Computed properties of Mg4Ti4FeRu3Ni4 (P-43m)

This crystal was built from MgNbRuNi (F-43m) by replacing 25% of the Ru by Fe in an ordered pattern, then replacing Nb by Ti.

How was it computed?
The geometry is from r2SCAN (VASP, 450 eV cutoff) under symmetry constraints. Values from PBEsol (GPAW) and the machine-learned potential PET-OMat-S follow a separate relaxation.

Computing times, on virtual CPUs of a shared Intel Xeon server
Method | k-points | One run
r2SCAN (VASP) | 5×5×5 | not given
r2SCAN (GPAW) | 5×5×5 | 20 min on 8 CPUs
PBEsol (GPAW) | 5×5×5 | 2.1 min on 6 CPUs
PET-OMat-S | n/a | under 1 s on 1 CPU
One run is the wall time to compute the 16-atom cell from scratch, at fixed geometry with those k-points, plus any analysis of its bands, orbitals and charges, which differs between methods.

The properties listed below are for a state with no moment on Fe or Ni. The density of states is a broadened average over interpolated bands, and can be 20% or more from the value at the Fermi level itself.

What does the calculation predict?
Formation energy (eV/atom): r2SCAN gives −0.293, PBEsol gives −0.271, PET-OMat-S gives −0.294
Volume per atom (Å³): r2SCAN gives 13.64, PBEsol gives 13.47, PET-OMat-S gives 13.93
Bulk modulus (GPa): PET-OMat-S gives 140
Density of states within 0.4 eV of E_F (states/eV per atom): r2SCAN gives 0.41, PBEsol gives 0.49

It has no band gap in r2SCAN.

What is known of its stability?
At 0 K, PET-OMat-S finds no imaginary vibration at the zone centre.

Where are the atoms?
The crystal is cubic (P-43m). Its primitive cell in fractional coordinates:
a, b, c = 6.021, 6.021, 6.021 Å; α, β, γ = 90°, 90°, 90°
Mg 0.0028 0.0028 0.0028
Mg 0.0028 0.4972 0.4972
Mg 0.4972 0.0028 0.4972
Mg 0.4972 0.4972 0.0028
Ni 0.75 0.75 0.75
Ni 0.75 0.25 0.25
Ni 0.25 0.75 0.25
Ni 0.25 0.25 0.75
Ti 0.4973 0.4973 0.4973
Ti 0.4973 0.0027 0.0027
Ti 0.0027 0.4973 0.0027
Ti 0.0027 0.0027 0.4973
Fe 0.25 0.25 0.25
Ru 0.25 0.75 0.75
Ru 0.75 0.25 0.75
Ru 0.75 0.75 0.25